Tetragonal Ba2PVO6 from first principles

This crystal was modelled from Ba2SbVO6 (Amm2; itself made from BaTiO3 by substitution) by replacing Sb by P.

We optimised the atoms and lattice with plane-wave PBE, keeping the symmetry. For comparison we relaxed it with the machine-learned potential PET-OMat-S.

Computing times, on virtual CPUs of a shared Intel Xeon (Granite Rapids) server
Method | k-points | One run
PBE | 4×8×8 | 48 s on 1 CPU
r2SCAN | 4×8×8 | 3 min on 1 CPU
HSE06 | 2×5×5 | 7.1 min on 1 CPU
PET-OMat-S | n/a | under 1 s on 1 CPU
One run is the wall time to compute the 10-atom cell from scratch, at fixed geometry with those k-points, plus any analysis of its bands, orbitals and charges, which differs between methods.

A machine-learned potential finds that this structure, once disturbed, distorts and gains at least 285 meV per atom. The density of states is a broadened average over interpolated bands, and can be 20% or more from the value at the Fermi level itself. The formation energy's elemental references include orthorhombic P. Bulk Ba2PVO6 was computed with parallel spins. At its relaxed geometry under PBE, the lower of two antiparallel starts ends within 15 meV per magnetic atom, so the true order is left open.

data_Ba2PVO6
_symmetry_space_group_name_H-M 'P4/mmm'
_symmetry_Int_Tables_number 123
_cell_length_a 3.939
_cell_length_b 3.939
_cell_length_c 7.901
_cell_angle_alpha 90
_cell_angle_beta 90
_cell_angle_gamma 90
loop_
_atom_site_label
_atom_site_fract_x
_atom_site_fract_y
_atom_site_fract_z
O1 0 0.5 0
O2 0 0 0.2116
O3 0 0.5 0.5
V1 0 0 0.5
P1 0 0 0
Ba1 0.5 0.5 0.2452

Formation energy (eV/atom): PBE gives −2.260
Spin moment per atom (μB): PBE gives 0.17
Volume per atom (Å³): PBE gives 12.26, PET-OMat-S gives 12.74
Bulk modulus (GPa): PET-OMat-S gives 120
Density of states at E_F (states/eV per atom): PBE gives 0.22

It has no band gap in PBE, and the states at the Fermi level are mainly V d and O p.

At 0 K, PET-OMat-S finds it unstable, with imaginary vibration at the zone centre (down to 590i cm⁻¹).